Relaxed structures: NbReTe4

In NbReTe4, every Re atom was replaced by Mo, Hf or Ta. Each began in the structure of NbReTe4, and the atoms and the lattice relaxed within its symmetry.

NbHfTe4 (P-6m2), relaxed in rev-vdW-DF2 (VASP):
{"group": "P-6m2", "cell": {"a": 3.777, "c": 13.857}, "sites": [["Hf", "1d", "1/3", "2/3", 0.5], ["Nb", "1a", 0, 0, 0], ["Te", "2g", 0, 0, 0.3645], ["Te", "2h", "1/3", "2/3", 0.1298]]}

NbHfTe4 (P-6m2), held on the lattice of NbReTe4, relaxed in rev-vdW-DF2 (VASP):
{"group": "P-6m2", "cell": {"a": 3.652, "c": 13.447}, "sites": [["Hf", "1d", "1/3", "2/3", 0.5], ["Nb", "1a", 0, 0, 0], ["Te", "2g", 0, 0, 0.358], ["Te", "2h", "1/3", "2/3", 0.1357]]}
